Relaxed structures: GeBrI

One point defect at a time was put into GeBrI: Br vacancy; I vacancy; I-on-Ge antisite. The perfect cell has 27 atoms. Its lattice was held, and the atoms relaxed.

A neutral Br vacancy in GeBrI (P3m1), 27-atom cell, spin-polarized, relaxed in rev-vdW-DF2 (VASP):
{"group": "R3m", "cell": {"a": 12.406, "c": 19.682}, "sites": [["Br", "3a", 0, 0, 0.0857], ["Br", "3a", 0, 0, 0.4152], ["Br", "18c", 0.0077, 0.3385, 0.4156], ["Ge", "9b", 0.101, 0.2021, 0.6696], ["Ge", "9b", 0.1099, 0.5549, 0.6734], ["Ge", "9b", 0.1102, 0.5551, 0.0036], ["I", "9b", 0.2207, 0.4413, 0.5841], ["I", "9b", 0.2207, 0.4413, 0.9122], ["I", "9b", 0.2219, 0.1109, 0.5754]]}

A neutral I vacancy in GeBrI (P3m1), 27-atom cell, spin-polarized, relaxed in rev-vdW-DF2 (VASP):
{"group": "R3m", "cell": {"a": 12.406, "c": 19.682}, "sites": [["Br", "9b", 0.0882, 0.5441, 0.3002], ["Br", "9b", 0.1095, 0.219, 0.9754], ["Br", "9b", 0.1105, 0.5553, 0.973], ["Ge", "9b", 0.2012, 0.1006, 0.8919], ["Ge", "9b", 0.2209, 0.4417, 0.2253], ["Ge", "9b", 0.2222, 0.1111, 0.2272], ["I", "3a", 0, 0, 0.1372], ["I", "3a", 0, 0, 0.4683], ["I", "18c", 0.0003, 0.3354, 0.4691]]}

A neutral I-on-Ge antisite in GeBrI (P3m1), 27-atom cell, relaxed in rev-vdW-DF2 (VASP):
{"group": "R3m", "cell": {"a": 12.406, "c": 19.682}, "sites": [["Br", "9b", 0.206, 0.4121, 0.5439], ["Br", "9b", 0.2167, 0.4334, 0.1896], ["Br", "9b", 0.2197, 0.4394, 0.8613], ["Ge", "3a", 0, 0, 0.117], ["Ge", "3a", 0, 0, 0.4441], ["Ge", "18c", 0.0004, 0.3307, 0.7814], ["I", "3a", 0, 0, 0.7878], ["I", "9b", 0.1014, 0.5507, 0.3437], ["I", "9b", 0.1097, 0.2194, 0.3559], ["I", "9b", 0.1107, 0.2213, 0.0265]]}
